Relaxed structures: Cu2ZrTe3

In Cu2ZrTe3, one Te atom in 12 (next to 2 Cu and 2 Zr) was replaced by P, Br or Bi. All runs used one cell of 24 atoms, in which the atoms and the lattice relaxed.

P substituting for Te (next to 2 Cu and 2 Zr) in Cu2ZrTe3 (C2/m), 1 in 12, relaxed in r2SCAN:
24
Lattice="-0.0021 8.0995 -0.0018 1.1378 -4.0484 -7.2217 -10.2086 -2.0222 -0.0226" pbc="T T T"
Zr -6.22 -3.918 -6.967
Zr -6.221 -0.126 -6.965
Cu -8.24 2.026 -6.175
Cu -8.249 -2.022 -6.062
Te -0.697 0.003 -5.928
Te -0.689 4.055 -5.94
Te -4.204 -2.025 -5.655
Te -4.231 2.029 -5.688
Te -7.734 -4.09 -4.596
Te -7.733 0.047 -4.595
Cu -5.164 0.015 -4.241
Cu -5.171 4.038 -4.239
Cu -3.877 -2.03 -3.082
Cu -3.845 2.035 -3.123
Te -1.283 2.057 -2.613
Te -1.305 6.044 -2.608
Te -4.867 0.018 -1.651
Te -4.877 4.035 -1.644
Te -8.412 -2.026 -1.327
Cu -0.835 -0.001 -1.099
Cu -0.632 4.054 -1.038
P -8.5 2.026 -0.944
Zr -2.936 2.032 -0.396
Zr -2.954 6.07 -0.379

P substituting for Te (next to 2 Cu and 2 Zr) in Cu2ZrTe3 (C2/m), 1 in 12, relaxed in PBEsol (doubtful: it relaxed to a cell whose proportions differ from the given one's by over 8%):
24
Lattice="-0.0029 7.9355 -0.0009 1.089 -3.9674 -7.0957 -10.0318 -1.9802 -0.0642" pbc="T T T"
Zr -6.15 -3.851 -6.871
Zr -6.151 -0.111 -6.867
Cu -8.129 1.985 -6.135
Cu -8.145 -1.981 -5.995
Te -0.731 0.003 -5.753
Te -0.713 3.97 -5.775
Te -4.145 -1.983 -5.605
Te -4.181 1.987 -5.64
Te -7.657 -4.018 -4.504
Te -7.657 0.056 -4.502
Cu -5.103 0.012 -4.18
Cu -5.109 3.96 -4.181
Cu -3.807 -1.987 -3.056
Cu -3.774 1.993 -3.095
Te -1.223 2.017 -2.622
Te -1.246 5.921 -2.62
Te -4.791 0.018 -1.619
Te -4.802 3.953 -1.615
Te -8.254 -1.984 -1.413
Cu -0.818 -0.002 -1.068
P -8.364 1.986 -1.014
Cu -0.653 3.974 -1.007
Zr -2.863 1.994 -0.401
Zr -2.884 5.944 -0.389

Br substituting for Te (next to 2 Cu and 2 Zr) in Cu2ZrTe3 (C2/m), 1 in 12, relaxed in r2SCAN:
24
Lattice="-0.0014 8.1496 -0.0005 1.0917 -4.0745 -7.2928 -10.245 -2.0356 -0.0934" pbc="T T T"
Zr -6.148 -4.131 -6.923
Zr -6.149 0.058 -6.93
Cu -8.31 2.037 -6.275
Cu -8.307 -2.035 -6.081
Te -0.694 0.006 -6.122
Te -0.72 4.071 -6.048
Te -4.28 -2.041 -5.742
Te -4.261 2.044 -5.72
Te -7.797 -4.117 -4.695
Te -7.795 0.045 -4.697
Cu -5.222 0 -4.255
Cu -5.227 4.077 -4.235
Cu -3.922 -2.039 -3.165
Cu -3.901 2.041 -3.151
Te -1.329 2.001 -2.719
Te -1.345 6.151 -2.728
Te -4.889 0.006 -1.695
Te -4.882 4.07 -1.671
Te -8.422 -2.036 -1.356
Cu -1.098 4.08 -1.281
Cu -0.836 -0.003 -1.138
Br -8.396 2.037 -1.113
Zr -2.969 6.148 -0.456
Zr -2.958 2.003 -0.444

Br substituting for Te (next to 2 Cu and 2 Zr) in Cu2ZrTe3 (C2/m), 1 in 12, relaxed in PBEsol (doubtful: it relaxed to a cell whose proportions differ from the given one's by over 8%):
24
Lattice="-0.001 7.9951 -0.0003 1.0788 -3.9975 -7.1602 -10.0448 -1.9975 -0.0796" pbc="T T T"
Zr -6.049 -4.029 -6.828
Zr -6.05 0.033 -6.832
Cu -8.138 1.998 -6.201
Cu -8.151 -1.996 -6.036
Te -0.713 0.006 -5.878
Te -0.709 3.993 -5.845
Te -4.182 -2.002 -5.656
Te -4.173 2.004 -5.641
Te -7.677 -4.039 -4.592
Te -7.673 0.044 -4.59
Cu -5.117 0.002 -4.18
Cu -5.125 3.997 -4.164
Cu -3.834 -2.004 -3.099
Cu -3.806 2.005 -3.095
Te -1.254 1.986 -2.668
Te -1.275 6.01 -2.676
Te -4.795 0.01 -1.64
Te -4.79 3.989 -1.619
Te -8.247 -1.998 -1.42
Br -8.278 2 -1.179
Cu -0.823 -0.005 -1.08
Cu -0.967 4.003 -1.134
Zr -2.881 1.972 -0.41
Zr -2.899 6.023 -0.418

Bi substituting for Te (next to 2 Cu and 2 Zr) in Cu2ZrTe3 (C2/m), 1 in 12, relaxed in r2SCAN:
24
Lattice="-0.001 8.1086 -0.0015 1.1568 -4.0531 -7.2765 -10.2864 -2.0259 -0.0076" pbc="T T T"
Zr -6.151 -4.031 -6.923
Zr -6.153 -0.016 -6.922
Cu -8.249 -2.025 -6.266
Cu -8.277 2.03 -6.193
Te -0.651 0 -5.969
Te -0.667 4.059 -5.967
Te -4.23 -2.024 -5.645
Te -4.244 2.027 -5.648
Te -7.792 -4.038 -4.665
Te -7.795 -0.01 -4.665
Cu -5.233 -0.003 -4.185
Cu -5.231 4.059 -4.189
Cu -3.915 -2.025 -3.068
Cu -3.92 2.029 -3.075
Te -1.352 2.03 -2.604
Te -1.35 6.076 -2.598
Te -4.902 0.002 -1.606
Te -4.904 4.055 -1.609
Bi -8.437 2.027 -1.489
Te -8.484 -2.027 -1.304
Cu -0.845 0.001 -1.068
Cu -0.834 4.052 -1.061
Zr -2.974 2.03 -0.357
Zr -2.974 6.077 -0.35

Bi substituting for Te (next to 2 Cu and 2 Zr) in Cu2ZrTe3 (C2/m), 1 in 12, relaxed in PBEsol (doubtful: it relaxed to a cell whose proportions differ from the given one's by over 8%):
24
Lattice="-0.0015 7.9375 -0.0018 1.1009 -3.9673 -7.1537 -10.0834 -1.9825 -0.0545" pbc="T T T"
Zr -6.079 -3.953 -6.833
Zr -6.081 -0.008 -6.832
Cu -8.129 -1.982 -6.228
Cu -8.153 1.987 -6.153
Te -0.678 0.001 -5.805
Te -0.696 3.975 -5.804
Te -4.168 -1.981 -5.596
Te -4.182 1.985 -5.597
Te -7.714 -3.946 -4.58
Te -7.716 -0.015 -4.58
Cu -5.165 -0.004 -4.133
Cu -5.163 3.975 -4.138
Cu -3.834 -1.983 -3.042
Cu -3.839 1.987 -3.048
Te -1.281 1.989 -2.611
Te -1.281 5.947 -2.605
Te -4.821 0.002 -1.58
Bi -8.244 1.984 -1.592
Te -4.825 3.97 -1.585
Te -8.307 -1.985 -1.394
Cu -0.83 0.002 -1.032
Cu -0.819 3.967 -1.027
Zr -2.903 1.99 -0.365
Zr -2.902 5.948 -0.357
